Crystal record: TiMo2Al2 (P4/mbm)

The starting structure is a calculated one from the Alexandria database (agm002955304).

Method
We optimised the atoms and lattice with plane-wave r2SCAN in our DFT code, keeping the symmetry. We then ran the hybrid HSE06 (our DFT code) on the result. For comparison we relaxed it with PBEsol (our DFT code) and the machine-learned potential SevenNet-0.

Computing times, on virtual CPUs of a shared AMD EPYC server
Method | k-points | One run
r2SCAN (our DFT code) | 4×4×9 | 48 s on 1 CPU
r2SCAN (VASP) | 4×4×9 | not given
PBEsol (our DFT code) | 4×4×9 | 20 s on 1 CPU
TM (VASP) | 4×4×9 | not given
r2SCAN+SOC (our DFT code) | 4×4×9 | 57 s on 1 CPU
HSE06 (our DFT code) | 4×4×9 | 36 s on 4 CPUs
SevenNet-0 | n/a | under 1 s on 1 CPU
One run is the wall time to compute the 10-atom cell from scratch, at fixed geometry with those k-points, plus any analysis of its bands, orbitals and charges, which differs between methods.

HSE06 tends to make a metal's bands too wide and its moments too large, so a GGA is often nearer to measurement. The density of states is a broadened average over interpolated bands, and can be 20% or more from the value at the Fermi level itself.

Structure
The crystal is tetragonal (P4/mbm). Its primitive cell in extended XYZ format, in Å:
10
Lattice="6.7538 0 0 0 6.7538 0 0 0 3.3899" pbc="T T T"
Al 2.513 5.89 0
Al 4.241 0.864 0
Al 0.864 2.513 0
Al 5.89 4.241 0
Ti 0 0 0
Ti 3.377 3.377 0
Mo 1.169 4.546 1.695
Mo 5.585 2.208 1.695
Mo 2.208 1.169 1.695
Mo 4.546 5.585 1.695

Properties
Property | Method and value
Formation energy (eV/atom) | r2SCAN gives −0.276, PBEsol gives −0.205, SevenNet-0 gives −0.206
Volume per atom (Å³) | r2SCAN gives 15.46, PBEsol gives 15.24, SevenNet-0 gives 16.12
Bulk modulus (GPa) | PBEsol gives 177
Density of states at E_F (states/eV per atom) | r2SCAN gives 0.33, HSE06 gives 0.16, PBEsol gives 0.38
Shear modulus (GPa) | PBEsol gives 108
Debye temperature from elasticity (K) | PBEsol gives 548
Highest phonon at Γ (cm⁻¹) | PBEsol gives 501, SevenNet-0 gives 445

It has no band gap in r2SCAN, and the states at the Fermi level are mainly Mo d and Ti d. It has none in HSE06 either. The force field EAM has no result, as it relaxes the parent to another structure.

Stability
At 0 K, PBEsol finds no imaginary vibration at the zone centre, though SevenNet-0 finds it unstable against strain.